Relaxed structures: Ga2Al3P2Sb3

Hydrostatic pressure was applied to Ga2Al3P2Sb3. The atoms and the lattice relaxed at each pressure.

Ga2Al3P2Sb3 (R3m), relaxed in HSE06 (our DFT code):
{"group": "R3m", "cell": {"a": 4.151, "c": 51.162}, "sites": [["Al", "3a", 0, 0, 0.2023], ["Al", "3a", 0, 0, 0.4048], ["Al", "3a", 0, 0, 0.9997], ["Ga", "3a", 0, 0, 0.5952], ["Ga", "3a", 0, 0, 0.7976], ["P", "3a", 0, 0, 0.5487], ["P", "3a", 0, 0, 0.7511], ["Sb", "3a", 0, 0, 0.1502], ["Sb", "3a", 0, 0, 0.3527], ["Sb", "3a", 0, 0, 0.9478]]}

Ga2Al3P2Sb3 (R3m), relaxed in SOGGA (VASP):
{"group": "R3m", "cell": {"a": 4.128, "c": 50.894}, "sites": [["Al", "3a", 0, 0, 0.0005], ["Al", "3a", 0, 0, 0.5948], ["Al", "3a", 0, 0, 0.7976], ["Ga", "3a", 0, 0, 0.2025], ["Ga", "3a", 0, 0, 0.4051], ["P", "3a", 0, 0, 0.2488], ["P", "3a", 0, 0, 0.4514], ["Sb", "3a", 0, 0, 0.0525], ["Sb", "3a", 0, 0, 0.6471], ["Sb", "3a", 0, 0, 0.8498]]}

Ga2Al3P2Sb3 (R3m), relaxed in r2SCAN+SOC (our DFT code):
{"group": "R3m", "cell": {"a": 4.152, "c": 51.148}, "sites": [["Al", "3a", 0, 0, 0.0003], ["Al", "3a", 0, 0, 0.5952], ["Al", "3a", 0, 0, 0.7977], ["Ga", "3a", 0, 0, 0.2024], ["Ga", "3a", 0, 0, 0.4049], ["P", "3a", 0, 0, 0.2488], ["P", "3a", 0, 0, 0.4513], ["Sb", "3a", 0, 0, 0.0523], ["Sb", "3a", 0, 0, 0.6473], ["Sb", "3a", 0, 0, 0.8498]]}

Ga2Al3P2Sb3 (R3m), relaxed in LDA (CP2K):
{"group": "R3m", "cell": {"a": 4.109, "c": 50.551}, "sites": [["Al", "3a", 0, 0, 0.0003], ["Al", "3a", 0, 0, 0.5952], ["Al", "3a", 0, 0, 0.7977], ["Ga", "3a", 0, 0, 0.2023], ["Ga", "3a", 0, 0, 0.4048], ["P", "3a", 0, 0, 0.2489], ["P", "3a", 0, 0, 0.4513], ["Sb", "3a", 0, 0, 0.0523], ["Sb", "3a", 0, 0, 0.6474], ["Sb", "3a", 0, 0, 0.8498]]}

Ga2Al3P2Sb3 (R3m), at 1.5 GPa, relaxed in HSE06 (our DFT code):
{"group": "R3m", "cell": {"a": 4.12, "c": 50.809}, "sites": [["Al", "3a", 0, 0, 0.2023], ["Al", "3a", 0, 0, 0.4048], ["Al", "3a", 0, 0, 0.9997], ["Ga", "3a", 0, 0, 0.5951], ["Ga", "3a", 0, 0, 0.7975], ["P", "3a", 0, 0, 0.5486], ["P", "3a", 0, 0, 0.7511], ["Sb", "3a", 0, 0, 0.1503], ["Sb", "3a", 0, 0, 0.3528], ["Sb", "3a", 0, 0, 0.9478]]}

Ga2Al3P2Sb3 (R3m), at 1.5 GPa, relaxed in PBEsol (our DFT code):
{"group": "R3m", "cell": {"a": 4.108, "c": 50.627}, "sites": [["Al", "3a", 0, 0, 0.2024], ["Al", "3a", 0, 0, 0.405], ["Al", "3a", 0, 0, 0.9996], ["Ga", "3a", 0, 0, 0.595], ["Ga", "3a", 0, 0, 0.7975], ["P", "3a", 0, 0, 0.5485], ["P", "3a", 0, 0, 0.7511], ["Sb", "3a", 0, 0, 0.1503], ["Sb", "3a", 0, 0, 0.3529], ["Sb", "3a", 0, 0, 0.9477]]}

Ga2Al3P2Sb3 (R3m), at 1.5 GPa, relaxed in r2SCAN (our DFT code):
{"group": "R3m", "cell": {"a": 4.121, "c": 50.794}, "sites": [["Al", "3a", 0, 0, 0.0003], ["Al", "3a", 0, 0, 0.5951], ["Al", "3a", 0, 0, 0.7976], ["Ga", "3a", 0, 0, 0.2024], ["Ga", "3a", 0, 0, 0.405], ["P", "3a", 0, 0, 0.2488], ["P", "3a", 0, 0, 0.4514], ["Sb", "3a", 0, 0, 0.0523], ["Sb", "3a", 0, 0, 0.6472], ["Sb", "3a", 0, 0, 0.8498]]}

Ga2Al3P2Sb3 (R3m), at 1.5 GPa, relaxed in SOGGA (VASP):
{"group": "R3m", "cell": {"a": 4.097, "c": 50.536}, "sites": [["Al", "3a", 0, 0, 0.0005], ["Al", "3a", 0, 0, 0.5947], ["Al", "3a", 0, 0, 0.7975], ["Ga", "3a", 0, 0, 0.2025], ["Ga", "3a", 0, 0, 0.4052], ["P", "3a", 0, 0, 0.2488], ["P", "3a", 0, 0, 0.4516], ["Sb", "3a", 0, 0, 0.0525], ["Sb", "3a", 0, 0, 0.647], ["Sb", "3a", 0, 0, 0.8497]]}

Ga2Al3P2Sb3 (R3m), at 1.5 GPa, relaxed in r2SCAN+SOC (our DFT code):
{"group": "R3m", "cell": {"a": 4.121, "c": 50.791}, "sites": [["Al", "3a", 0, 0, 0.0003], ["Al", "3a", 0, 0, 0.5951], ["Al", "3a", 0, 0, 0.7976], ["Ga", "3a", 0, 0, 0.2024], ["Ga", "3a", 0, 0, 0.4049], ["P", "3a", 0, 0, 0.2488], ["P", "3a", 0, 0, 0.4514], ["Sb", "3a", 0, 0, 0.0523], ["Sb", "3a", 0, 0, 0.6472], ["Sb", "3a", 0, 0, 0.8498]]}

Ga2Al3P2Sb3 (R3m), at 1.5 GPa, relaxed in LDA (CP2K):
{"group": "R3m", "cell": {"a": 4.079, "c": 50.201}, "sites": [["Al", "3a", 0, 0, 0.2023], ["Al", "3a", 0, 0, 0.4048], ["Al", "3a", 0, 0, 0.9997], ["Ga", "3a", 0, 0, 0.5952], ["Ga", "3a", 0, 0, 0.7976], ["P", "3a", 0, 0, 0.5486], ["P", "3a", 0, 0, 0.7511], ["Sb", "3a", 0, 0, 0.1502], ["Sb", "3a", 0, 0, 0.3527], ["Sb", "3a", 0, 0, 0.9478]]}

Ga2Al3P2Sb3 (R3m), at 3 GPa, relaxed in HSE06 (our DFT code):
{"group": "R3m", "cell": {"a": 4.092, "c": 50.488}, "sites": [["Al", "3a", 0, 0, 0.0003], ["Al", "3a", 0, 0, 0.5951], ["Al", "3a", 0, 0, 0.7976], ["Ga", "3a", 0, 0, 0.2025], ["Ga", "3a", 0, 0, 0.405], ["P", "3a", 0, 0, 0.249], ["P", "3a", 0, 0, 0.4515], ["Sb", "3a", 0, 0, 0.0522], ["Sb", "3a", 0, 0, 0.6472], ["Sb", "3a", 0, 0, 0.8497]]}

Ga2Al3P2Sb3 (R3m), at 3 GPa, relaxed in PBEsol (our DFT code):
{"group": "R3m", "cell": {"a": 4.079, "c": 50.295}, "sites": [["Al", "3a", 0, 0, 0.0004], ["Al", "3a", 0, 0, 0.5949], ["Al", "3a", 0, 0, 0.7975], ["Ga", "3a", 0, 0, 0.2025], ["Ga", "3a", 0, 0, 0.4051], ["P", "3a", 0, 0, 0.249], ["P", "3a", 0, 0, 0.4516], ["Sb", "3a", 0, 0, 0.0523], ["Sb", "3a", 0, 0, 0.647], ["Sb", "3a", 0, 0, 0.8497]]}

Ga2Al3P2Sb3 (R3m), at 3 GPa, relaxed in r2SCAN (our DFT code):
{"group": "R3m", "cell": {"a": 4.093, "c": 50.47}, "sites": [["Al", "3a", 0, 0, 0.0004], ["Al", "3a", 0, 0, 0.595], ["Al", "3a", 0, 0, 0.7976], ["Ga", "3a", 0, 0, 0.2025], ["Ga", "3a", 0, 0, 0.405], ["P", "3a", 0, 0, 0.2489], ["P", "3a", 0, 0, 0.4515], ["Sb", "3a", 0, 0, 0.0523], ["Sb", "3a", 0, 0, 0.6471], ["Sb", "3a", 0, 0, 0.8497]]}

Ga2Al3P2Sb3 (R3m), at 3 GPa, relaxed in SOGGA (VASP):
{"group": "R3m", "cell": {"a": 4.069, "c": 50.212}, "sites": [["Al", "3a", 0, 0, 0.0005], ["Al", "3a", 0, 0, 0.5947], ["Al", "3a", 0, 0, 0.7975], ["Ga", "3a", 0, 0, 0.2025], ["Ga", "3a", 0, 0, 0.4053], ["P", "3a", 0, 0, 0.2489], ["P", "3a", 0, 0, 0.4517], ["Sb", "3a", 0, 0, 0.0524], ["Sb", "3a", 0, 0, 0.6468], ["Sb", "3a", 0, 0, 0.8497]]}

Ga2Al3P2Sb3 (R3m), at 3 GPa, relaxed in r2SCAN+SOC (our DFT code):
{"group": "R3m", "cell": {"a": 4.092, "c": 50.467}, "sites": [["Al", "3a", 0, 0, 0.0004], ["Al", "3a", 0, 0, 0.595], ["Al", "3a", 0, 0, 0.7976], ["Ga", "3a", 0, 0, 0.2025], ["Ga", "3a", 0, 0, 0.405], ["P", "3a", 0, 0, 0.2489], ["P", "3a", 0, 0, 0.4515], ["Sb", "3a", 0, 0, 0.0523], ["Sb", "3a", 0, 0, 0.6471], ["Sb", "3a", 0, 0, 0.8497]]}

Ga2Al3P2Sb3 (R3m), at 3 GPa, relaxed in LDA (CP2K):
{"group": "R3m", "cell": {"a": 4.052, "c": 49.883}, "sites": [["Al", "3a", 0, 0, 0.2024], ["Al", "3a", 0, 0, 0.4049], ["Al", "3a", 0, 0, 0.9997], ["Ga", "3a", 0, 0, 0.5951], ["Ga", "3a", 0, 0, 0.7976], ["P", "3a", 0, 0, 0.5485], ["P", "3a", 0, 0, 0.751], ["Sb", "3a", 0, 0, 0.1503], ["Sb", "3a", 0, 0, 0.3528], ["Sb", "3a", 0, 0, 0.9478]]}

Ga2Al3P2Sb3 (R3m), at 6 GPa, relaxed in HSE06 (our DFT code):
{"group": "R3m", "cell": {"a": 4.042, "c": 49.919}, "sites": [["Al", "3a", 0, 0, 0.2025], ["Al", "3a", 0, 0, 0.405], ["Al", "3a", 0, 0, 0.9996], ["Ga", "3a", 0, 0, 0.5949], ["Ga", "3a", 0, 0, 0.7974], ["P", "3a", 0, 0, 0.5483], ["P", "3a", 0, 0, 0.7509], ["Sb", "3a", 0, 0, 0.1504], ["Sb", "3a", 0, 0, 0.353], ["Sb", "3a", 0, 0, 0.9479]]}

Ga2Al3P2Sb3 (R3m), at 6 GPa, relaxed in PBEsol (our DFT code):
{"group": "R3m", "cell": {"a": 4.028, "c": 49.707}, "sites": [["Al", "3a", 0, 0, 0.2025], ["Al", "3a", 0, 0, 0.4053], ["Al", "3a", 0, 0, 0.9996], ["Ga", "3a", 0, 0, 0.5947], ["Ga", "3a", 0, 0, 0.7974], ["P", "3a", 0, 0, 0.5482], ["P", "3a", 0, 0, 0.7509], ["Sb", "3a", 0, 0, 0.1505], ["Sb", "3a", 0, 0, 0.3532], ["Sb", "3a", 0, 0, 0.9477]]}

Ga2Al3P2Sb3 (R3m), at 6 GPa, relaxed in r2SCAN (our DFT code):
{"group": "R3m", "cell": {"a": 4.043, "c": 49.898}, "sites": [["Al", "3a", 0, 0, 0.0004], ["Al", "3a", 0, 0, 0.5949], ["Al", "3a", 0, 0, 0.7975], ["Ga", "3a", 0, 0, 0.2026], ["Ga", "3a", 0, 0, 0.4052], ["P", "3a", 0, 0, 0.249], ["P", "3a", 0, 0, 0.4516], ["Sb", "3a", 0, 0, 0.0522], ["Sb", "3a", 0, 0, 0.647], ["Sb", "3a", 0, 0, 0.8496]]}

Ga2Al3P2Sb3 (R3m), at 6 GPa, relaxed in SOGGA (VASP):
{"group": "R3m", "cell": {"a": 4.019, "c": 49.638}, "sites": [["Al", "3a", 0, 0, 0.0005], ["Al", "3a", 0, 0, 0.5945], ["Al", "3a", 0, 0, 0.7974], ["Ga", "3a", 0, 0, 0.2026], ["Ga", "3a", 0, 0, 0.4055], ["P", "3a", 0, 0, 0.249], ["P", "3a", 0, 0, 0.4519], ["Sb", "3a", 0, 0, 0.0524], ["Sb", "3a", 0, 0, 0.6466], ["Sb", "3a", 0, 0, 0.8495]]}

Ga2Al3P2Sb3 (R3m), at 6 GPa, relaxed in r2SCAN+SOC (our DFT code):
{"group": "R3m", "cell": {"a": 4.043, "c": 49.895}, "sites": [["Al", "3a", 0, 0, 0.2025], ["Al", "3a", 0, 0, 0.4051], ["Al", "3a", 0, 0, 0.9996], ["Ga", "3a", 0, 0, 0.5948], ["Ga", "3a", 0, 0, 0.7974], ["P", "3a", 0, 0, 0.5484], ["P", "3a", 0, 0, 0.751], ["Sb", "3a", 0, 0, 0.1504], ["Sb", "3a", 0, 0, 0.353], ["Sb", "3a", 0, 0, 0.9478]]}

Ga2Al3P2Sb3 (R3m), at 6 GPa, relaxed in LDA (CP2K):
{"group": "R3m", "cell": {"a": 4.004, "c": 49.318}, "sites": [["Al", "3a", 0, 0, 0.0003], ["Al", "3a", 0, 0, 0.595], ["Al", "3a", 0, 0, 0.7975], ["Ga", "3a", 0, 0, 0.2025], ["Ga", "3a", 0, 0, 0.405], ["P", "3a", 0, 0, 0.2492], ["P", "3a", 0, 0, 0.4517], ["Sb", "3a", 0, 0, 0.0521], ["Sb", "3a", 0, 0, 0.647], ["Sb", "3a", 0, 0, 0.8496]]}
